Relaxed structures: HfZrMn4

In HfZrMn4, every Hf atom was replaced by Sc or Ta. Each began in the structure of HfZrMn4, and the atoms and the lattice relaxed within its symmetry.

HfZrMn4 (F-43m), spin-polarized, relaxed in AM05 (VASP):
{"group": "F-43m", "cell": {"a": 6.89}, "sites": [["Hf", "4a", 0, 0, 0], ["Mn", "16e", 0.1251, 0.1251, 0.3749], ["Zr", "4d", 0.25, 0.25, 0.75]]}

HfZrMn4 (F-43m), spin-polarized, relaxed in r2SCAN-L (VASP) (doubtful):
{"group": "F-43m", "cell": {"a": 7.005}, "sites": [["Hf", "4a", 0, 0, 0], ["Mn", "16e", 0.1251, 0.1251, 0.3749], ["Zr", "4d", 0.25, 0.25, 0.75]]}

ScZrMn4 (F-43m), spin-polarized, relaxed in AM05 (VASP):
{"group": "F-43m", "cell": {"a": 6.873}, "sites": [["Mn", "16e", 0.125, 0.125, 0.375], ["Sc", "4a", 0, 0, 0], ["Zr", "4d", 0.25, 0.25, 0.75]]}

ScZrMn4 (F-43m), spin-polarized, relaxed in r2SCAN (VASP) (doubtful):
{"group": "F-43m", "cell": {"a": 7.499}, "sites": [["Mn", "16e", 0.1242, 0.1242, 0.6242], ["Sc", "4a", 0, 0, 0], ["Zr", "4c", 0.25, 0.25, 0.25]]}

ScZrMn4 (F-43m), spin-polarized, relaxed in HSE06 (our DFT code) (doubtful):
{"group": "F-43m", "cell": {"a": 7.773}, "sites": [["Mn", "16e", 0.1233, 0.1233, 0.3767], ["Sc", "4a", 0, 0, 0], ["Zr", "4d", 0.25, 0.25, 0.75]]}

TaZrMn4 (F-43m), spin-polarized, relaxed in AM05 (VASP):
{"group": "F-43m", "cell": {"a": 6.818}, "sites": [["Mn", "16e", 0.1253, 0.1253, 0.3747], ["Ta", "4a", 0, 0, 0], ["Zr", "4d", 0.25, 0.25, 0.75]]}

TaZrMn4 (F-43m), spin-polarized, relaxed in r2SCAN (VASP) (doubtful):
{"group": "F-43m", "cell": {"a": 6.979}, "sites": [["Mn", "16e", 0.1251, 0.1251, 0.6251], ["Ta", "4a", 0, 0, 0], ["Zr", "4c", 0.25, 0.25, 0.25]]}

TaZrMn4 (F-43m), spin-polarized, relaxed in HSE06 (our DFT code) (doubtful):
{"group": "F-43m", "cell": {"a": 7.432}, "sites": [["Mn", "16e", 0.1249, 0.1249, 0.3751], ["Ta", "4a", 0, 0, 0], ["Zr", "4d", 0.25, 0.25, 0.75]]}

TaZrMn4 (F-43m), held on the lattice of HfZrMn4, spin-polarized, relaxed in PBEsol (our DFT code):
{"group": "F-43m", "cell": {"a": 6.905}, "sites": [["Mn", "16e", 0.1253, 0.1253, 0.3747], ["Ta", "4a", 0, 0, 0], ["Zr", "4d", 0.25, 0.25, 0.75]]}

TaZrMn4 (F-43m), held on the lattice of HfZrMn4, spin-polarized, relaxed in AM05 (VASP):
{"group": "F-43m", "cell": {"a": 6.89}, "sites": [["Mn", "16e", 0.1253, 0.1253, 0.6253], ["Ta", "4a", 0, 0, 0], ["Zr", "4c", 0.25, 0.25, 0.25]]}

TaZrMn4 (F-43m), held on the lattice of HfZrMn4, spin-polarized, relaxed in r2SCAN (VASP) (doubtful):
{"group": "F-43m", "cell": {"a": 7.034}, "sites": [["Mn", "16e", 0.1251, 0.1251, 0.6251], ["Ta", "4a", 0, 0, 0], ["Zr", "4c", 0.25, 0.25, 0.25]]}

TaZrMn4 (F-43m), held on the lattice of HfZrMn4, spin-polarized, relaxed in r2SCAN-L (VASP) (doubtful):
{"group": "F-43m", "cell": {"a": 7.005}, "sites": [["Mn", "16e", 0.1251, 0.1251, 0.3749], ["Ta", "4a", 0, 0, 0], ["Zr", "4d", 0.25, 0.25, 0.75]]}

TaZrMn4 (F-43m), held on the lattice of HfZrMn4, spin-polarized, relaxed in HSE06 (our DFT code) (doubtful):
{"group": "F-43m", "cell": {"a": 7.581}, "sites": [["Mn", "16e", 0.1249, 0.1249, 0.3751], ["Ta", "4a", 0, 0, 0], ["Zr", "4d", 0.25, 0.25, 0.75]]}
